Crystal record: KMgAuSe2 (P2/c)

The starting structure is a calculated one from the Alexandria database (agm002287592).

Our DFT code relaxed the cell in r2SCAN, with our DFT code's soft PAW datasets, plane waves to 500 eV, Gaussian smearing of 0.02 eV. That geometry also served for G0W0@r2SCAN (VASP). A copy was also relaxed with PBEsol (our DFT code).

Computing times, on virtual CPUs of a shared AMD EPYC server
Method | k-points | One run
r2SCAN (our DFT code) | 4×5×4 | 70 s on 1 CPU
PBEsol (our DFT code) | 4×5×4 | 1.8 min on 1 CPU
MS1 (VASP) | 4×5×4 | not given
r2SCAN+D3(BJ) (our DFT code) | 4×5×4 | 39 s on 1 CPU
DD-r2SCANH (VASP) | 2×3×2 | not given
HSE06 (VASP) | 3×3×3 | not given
G0W0@r2SCAN (VASP) | 2×2×2 | not given
evGW@r2SCAN (VASP) | 2×2×2 | not given
One run is the wall time to compute the 10-atom cell from scratch, at fixed geometry with those k-points, plus any analysis of its bands, orbitals and charges, which differs between methods. One run of DD-r2SCANH (VASP) leaves out the run for its permittivity. Semilocal runs correct the energies, forces and stresses of HSE06 (VASP) for a coarse k-mesh, and a single run's time leaves them out.

The G0W0@r2SCAN k-mesh misses a band edge, which was reached by a step of 0.15 eV along the r2SCAN bands.

data_KMgAuSe2
_symmetry_space_group_name_H-M 'P2/c'
_symmetry_Int_Tables_number 13
_cell_length_a 7.339
_cell_length_b 5.657
_cell_length_c 6.932
_cell_angle_alpha 90
_cell_angle_beta 105.42
_cell_angle_gamma 90
loop_
_atom_site_label
_atom_site_fract_x
_atom_site_fract_y
_atom_site_fract_z
Mg1 0.5 0.0088 0.75
K1 0 0.3052 0.25
Se1 0.2634 0.1888 0.9376
Au1 0.5 0.5 0

Property | r2SCAN | G0W0@r2SCAN | PBEsol
Band gap (eV) | 2.50 | 3.56 | 1.97
Formation energy (eV/atom) | −1.091 | n/a | −0.904
Volume per atom (Å³) | 27.74 | n/a | 26.79
Bulk modulus (GPa) | n/a | n/a | 22
Harmonic-mean electron mass (m_e) | 0.357 | n/a | 0.330
Long-wavelength refractive index | 2.15 | n/a | 2.30

In r2SCAN the gap is indirect; the valence edge is mainly Se p. evGW@r2SCAN tends to overestimate gaps. The self-consistent evGW@r2SCAN in the program VASP gives a band gap of 3.89 eV.

At 0 K, r2SCAN finds a vibration that is very soft or unstable, though r2SCAN+D3(BJ) in our DFT code finds no imaginary vibration at the zone centre.